Relaxed structures: Mg2Cd5STe6

One point defect at a time was put into Mg2Cd5STe6: Mg-on-Cd antisite (site 1 of 5); Cd vacancy (site 5 of 5); Te vacancy (site 1 of 6). The perfect cell has 28 atoms. Its lattice was held, and the atoms relaxed.

A neutral Mg-on-Cd antisite (site 1 of 5) in Mg2Cd5STe6 (Cm), 28-atom cell, relaxed in r2SCAN:
28
Lattice="-1.2706 -4.5512 6.2654 1.2706 -4.5512 -6.2654 15.0025 2.2756 6.2802" pbc="T T T"
Mg 1.244 -4.551 -5.922
Te 2.439 -4.551 -1.188
Te 7.049 -4.551 -0.201
Cd -0.003 -4.551 0.259
Te 11.612 -4.546 0.741
Cd 4.43 -4.551 0.838
S -0.264 -6.872 1.569
S -0.264 -2.23 1.568
Mg 9.019 -4.55 1.779
Te 3.965 -6.83 2.448
Te 3.959 -2.272 2.446
Cd 13.677 -4.562 2.708
Te 8.629 -6.827 3.317
Te 8.614 -2.275 3.316
Mg 1.327 -6.813 3.455
Mg 1.325 -2.289 3.456
Te 13.214 -2.275 4.331
Cd 5.999 -6.827 4.408
Cd 5.988 -2.276 4.408
Te 1.087 -4.552 5.095
Cd 10.608 -6.827 5.329
Cd 10.567 -2.276 5.351
Te 5.76 -4.552 6.062
Te 10.335 -4.557 7.006
Cd 3.125 -4.551 7.072
Mg 7.737 -4.552 8.039
Cd 12.404 -4.541 8.972
Te 12.003 -2.276 10.63

A neutral Mg-on-Cd antisite (site 1 of 5) in Mg2Cd5STe6 (Cm), 28-atom cell, relaxed in PBEsol:
28
Lattice="-1.2592 -4.5113 6.2126 1.2592 -4.5113 -6.2126 14.8787 2.2557 6.2295" pbc="T T T"
Mg 1.217 -4.511 -5.86
Te 2.417 -4.511 -1.167
Te 6.982 -4.511 -0.206
Cd -0.011 -4.511 0.249
Te 11.535 -4.507 0.727
Cd 4.393 -4.511 0.834
S -0.276 -6.789 1.546
S -0.275 -2.234 1.545
Mg 8.952 -4.511 1.76
Te 3.94 -6.769 2.427
Te 3.935 -2.254 2.425
Cd 13.565 -4.525 2.686
Te 8.552 -6.767 3.306
Te 8.539 -2.256 3.303
Mg 1.311 -6.747 3.428
Mg 1.309 -2.276 3.429
Te 13.109 -2.256 4.283
Cd 5.946 -6.766 4.375
Cd 5.936 -2.257 4.375
Te 1.079 -4.511 5.077
Cd 10.525 -6.767 5.283
Cd 10.489 -2.256 5.301
Te 5.704 -4.511 6.007
Te 10.27 -4.516 6.94
Cd 3.104 -4.511 7.024
Mg 7.682 -4.512 7.969
Cd 12.303 -4.498 8.898
Te 11.902 -2.256 10.533

A neutral Cd vacancy (site 5 of 5) in Mg2Cd5STe6 (Cm), 28-atom cell, spin-polarized, relaxed in r2SCAN:
27
Lattice="-1.2706 -4.5512 6.2654 1.2706 -4.5512 -6.2654 15.0025 2.2756 6.2802" pbc="T T T"
Te 2.417 -4.555 -1.224
Cd 11.912 -2.402 -0.822
Te 7.062 -4.55 -0.143
Cd 16.193 -2.364 0.258
Cd 4.389 -4.539 0.803
Te 11.755 -4.554 1.006
S -0.292 -6.827 1.516
S -0.293 -2.275 1.538
Mg 9.096 -4.551 1.837
Te 3.972 -6.831 2.445
Te 3.982 -2.268 2.463
Mg 1.284 -6.827 3.395
Te 8.645 -6.846 3.389
Mg 1.26 -2.273 3.366
Te 8.657 -2.257 3.392
Te 13.194 -2.31 4.24
Cd 6.001 -6.842 4.416
Cd 6.015 -2.261 4.423
Te 1.128 -4.544 5.031
Cd 10.656 -2.155 5.446
Te 5.758 -4.553 6.076
Cd 14.936 -2.188 6.531
Cd 3.101 -4.559 7.049
Te 10.312 -4.553 6.958
Mg 7.748 -4.551 8.067
Cd 12.389 -4.55 8.921
Te 11.908 -2.245 10.507

A neutral Cd vacancy (site 5 of 5) in Mg2Cd5STe6 (Cm), 28-atom cell, spin-polarized, relaxed in PBEsol (doubtful):
27
Lattice="-1.2592 -4.5113 6.2126 1.2592 -4.5113 -6.2126 14.8787 2.2557 6.2295" pbc="T T T"
Te 2.389 -4.531 -1.199
Cd 11.849 -2.376 -0.803
Te 7.024 -4.509 -0.136
Cd 16.018 -2.336 0.228
Cd 4.368 -4.503 0.794
Te 11.811 -4.512 1.044
Mg 9.119 -4.507 1.799
Mg 8.938 0.004 1.811
Te 3.944 -6.768 2.429
Te 3.944 -2.25 2.436
Cd 13.525 -0.003 2.727
Mg 1.209 -2.255 3.29
Mg 1.249 -6.771 3.359
Te 8.588 -6.764 3.399
Te 8.598 -2.251 3.403
Te 13.079 -2.414 4.145
Cd 5.952 -6.775 4.384
Cd 5.96 -2.241 4.383
Te 1.096 -4.496 4.998
Cd 10.611 -2.136 5.409
Te 5.695 -4.508 6.03
Cd 14.779 -2.183 6.443
Te 10.245 -4.51 6.934
Cd 3.062 -4.514 6.99
S 14.531 -4.516 7.722
S 14.488 -0.005 7.715
Te 11.8 -2.111 10.361

A neutral Te vacancy (site 1 of 6) in Mg2Cd5STe6 (Cm), 28-atom cell, relaxed in r2SCAN:
27
Lattice="-1.2706 -4.5512 6.2654 1.2706 -4.5512 -6.2654 15.0025 2.2756 6.2802" pbc="T T T"
Cd 7.241 -2.353 -1.754
Te 6.614 -4.552 -0.107
Cd 0.783 -4.545 0.033
Cd 16.184 -2.277 0.326
Cd 3.582 -4.539 0.603
Te 11.501 -4.545 0.781
S -0.238 -6.847 1.565
S -0.276 -2.254 1.571
Mg 8.794 -4.536 1.751
Mg 9.033 -0.009 1.824
Te 3.987 -6.812 2.454
Te 4.014 -2.289 2.479
Cd 13.649 -4.52 2.7
Mg 1.397 -2.539 3.243
Te 8.565 -6.829 3.343
Mg 1.396 -6.592 3.274
Te 8.689 -2.274 3.409
Te 13.509 -2.274 4.454
Cd 6.049 -2.195 4.522
Te 1.146 -4.554 5.132
Cd 10.562 -6.839 5.356
Cd 10.776 -2.259 5.41
Te 5.798 -4.554 6.089
Te 10.367 -4.557 7.033
Cd 3.193 -4.556 7.144
Cd 12.448 -4.579 8.985
Te 11.936 -2.277 10.585

A neutral Te vacancy (site 1 of 6) in Mg2Cd5STe6 (Cm), 28-atom cell, relaxed in PBEsol:
27
Lattice="-1.2592 -4.5113 6.2126 1.2592 -4.5113 -6.2126 14.8787 2.2557 6.2295" pbc="T T T"
Cd 7.172 -2.332 -1.741
Te 6.514 -4.512 -0.118
Cd 0.748 -4.502 0.066
Cd 16.053 -2.256 0.319
Cd 3.536 -4.494 0.589
Te 11.417 -4.505 0.775
S -0.234 -6.778 1.533
S -0.283 -2.244 1.533
Mg 8.706 -4.493 1.723
Mg 8.968 -0.009 1.808
Te 3.967 -6.734 2.419
Te 4.001 -2.28 2.444
Cd 13.541 -4.48 2.679
Mg 1.384 -2.494 3.23
Te 8.49 -6.765 3.332
Mg 1.379 -6.582 3.283
Te 8.618 -2.256 3.402
Te 13.403 -2.255 4.416
Cd 5.996 -2.174 4.484
Te 1.139 -4.516 5.11
Cd 10.484 -6.781 5.31
Cd 10.699 -2.236 5.366
Te 5.745 -4.512 6.031
Te 10.308 -4.518 6.97
Cd 3.169 -4.511 7.092
Cd 12.36 -4.54 8.911
Te 11.845 -2.259 10.49
